Tetragonal CoNiSnSi from first principles

CoNiSnSi was derived from CoNiGeSi (Pmm2; itself made from NiSi by substitution) by replacing Ge by Sn.

LDA: plane-wave DFT (VASP), gave the structure
PET-OMat-S: machine-learned potential, relaxed for itself

Computing times, on virtual CPUs of a shared server
Method | k-points | One run
LDA (VASP) | 12×12×8 | 78 s on 1 CPU
LAK (VASP) | 12×12×8 | 5.1 min on 1 CPU
PET-OMat-S | n/a | under 1 s on 1 CPU
One run is the wall time to compute the 4-atom cell from scratch, at fixed geometry with those k-points, plus any analysis of its bands, orbitals and charges, which differs between methods.

The density of states is a broadened average over interpolated bands, and can be 20% or more from the value at the Fermi level itself. The orbitals' densities at the program's own Fermi level add up to more than the LDA density of states. Two such values in three are over 10% too low, and some by half. The properties listed below are for a state with no moment on Co or Ni. The Fermi velocity is from interpolated bands, which at times puts it 10 to 20% too low.

Property | Method and value
Formation energy (eV/atom) | LDA gives −0.206, PET-OMat-S gives −0.109
Volume per atom (Å³) | LDA gives 13.25, PET-OMat-S gives 14.08
Bulk modulus (GPa) | PET-OMat-S gives 134
Density of states at E_F (states/eV per atom) | LDA gives 0.53
Highest phonon at Γ (cm⁻¹) | LDA gives 352, PET-OMat-S gives 325
Mean Fermi velocity (10⁵ m/s) | LDA gives 3.5

It has no band gap in LDA, and the states at the Fermi level are mainly Co d.

At 0 K, LDA finds no imaginary vibration at the zone centre, though PET-OMat-S finds it unstable, with imaginary vibration in a supercell of 32 atoms (down to 82i cm⁻¹).

The crystal is tetragonal, P4mm (No. 99), with a = 3.209 Å, c = 5.150 Å. Its sites are Si 1b (1/2, 1/2, 0.803); Co 1a (0, 0, 0.668); Ni 1b (1/2, 1/2, 0.369); Sn 1a (0, 0, 0.160).